AuBiSe2 (R-3m)

AuBiSe2 was modelled from AgBiSe2 (P4/mmm) by relaxing it anew from a structure of space group R-3m, then replacing Ag by Au.

We optimised the atoms and lattice with plane-wave r2SCAN in VASP, keeping the symmetry. For comparison we relaxed it with PBEsol (VASP) and the machine-learned potential PET-OMat-S.

Computing times, on virtual CPUs of a shared server
Method | k-points | One run
r2SCAN (VASP) | 11×11×11 | not given
r2SCAN (GPAW) | 11×11×11 | 6.6 min on 8 CPUs
PBEsol (VASP) | 11×11×11 | not given
revTPSS (VASP) | 11×11×11 | not given
PET-OMat-S | n/a | under 1 s on 1 CPU
One run is the wall time to compute the 4-atom cell from scratch, at fixed geometry with those k-points, plus any analysis of its bands, orbitals and charges, which differs between methods.

A machine-learned potential finds that this structure, once disturbed, distorts and gains at least 108 meV per atom. The density of states is a broadened average over interpolated bands, and can be 20% or more from the value at the Fermi level itself. The Fermi velocity is from interpolated bands, which at times puts it 10 to 20% too low.

The crystal is trigonal (R-3m). Its primitive cell in extended XYZ format, in Å:
4
Lattice="-4.1711 0 0 2.0856 -3.6123 0 2.0856 1.2041 6.4412" pbc="T T T"
Se 0 0 4.966
Se 0 -2.408 1.475
Au 0 0 0
Bi 2.086 -1.204 3.221

Property | Method and value
Formation energy (eV/atom) | r2SCAN gives −0.132, PBEsol gives −0.134, PET-OMat-S gives −0.118
Volume per atom (Å³) | r2SCAN gives 24.26, PBEsol gives 23.34, PET-OMat-S gives 24.70
Density of states at E_F (states/eV per atom) | r2SCAN gives 0.20, PBEsol gives 0.27
Mean Fermi velocity (10⁵ m/s) | r2SCAN gives 6.1, PBEsol gives 7.1

It has no band gap in r2SCAN, and the states at the Fermi level are mainly Se p and Au d.

At 0 K, PET-OMat-S finds it unstable against strain.